Relaxed structures: Co2NiSi6

The amount of Fe in Co2NiSi6 was varied, by putting it in place of one Co atom in cells of 36 and 18 atoms. In each cell the atoms and the lattice relaxed.

Fe substituting for Co in Co2NiSi6 (P-3m1), 12.5% Fe, relaxed in PBE (VASP):
{"group": "P3m1", "cell": {"a": 7.588, "c": 9.347}, "sites": [["Co", "1c", "2/3", "1/3", 0.3332], ["Co", "3d", 0.1671, 0.3342, 0.3311], ["Co", "3d", 0.5, 0, 0.6677], ["Fe", "1a", 0, 0, 0.6684], ["Ni", "1b", "1/3", "2/3", 0.9991], ["Ni", "3d", 0.3345, 0.1673, 0.0012], ["Si", "1a", 0, 0, 0.4197], ["Si", "1a", 0, 0, 0.9127], ["Si", "1b", "1/3", "2/3", 0.254], ["Si", "1b", "1/3", "2/3", 0.744], ["Si", "1c", "2/3", "1/3", 0.0888], ["Si", "1c", "2/3", "1/3", 0.582], ["Si", "3d", 0.0004, 0.5002, 0.4191], ["Si", "3d", 0.166, 0.3319, 0.5807], ["Si", "3d", 0.1666, 0.3332, 0.0867], ["Si", "3d", 0.3323, 0.1661, 0.7452], ["Si", "3d", 0.3334, 0.1667, 0.2557], ["Si", "3d", 0.5002, 0.0005, 0.9121]]}

Fe substituting for Co in Co2NiSi6 (P-3m1), 25% Fe, relaxed in PBE (VASP):
18
Lattice="1.898 -3.2875 0 1.898 3.2875 0 0 0 18.6986" pbc="T T T"
Si 1.898 -1.096 0.803
Si 0 0 2.384
Co 1.898 -1.096 3.076
Si 1.898 1.096 3.923
Si 1.898 -1.096 5.422
Fe 1.898 1.096 6.252
Si 0 0 6.964
Si 1.898 1.096 8.539
Ni 0 0 9.383
Si 1.898 -1.096 10.165
Si 0 0 11.748
Co 1.898 -1.096 12.461
Si 1.898 1.096 13.267
Si 1.898 -1.096 14.783
Co 1.898 1.096 15.592
Si 0 0 16.309
Si 1.898 1.096 17.879
Ni 0 0 18.689
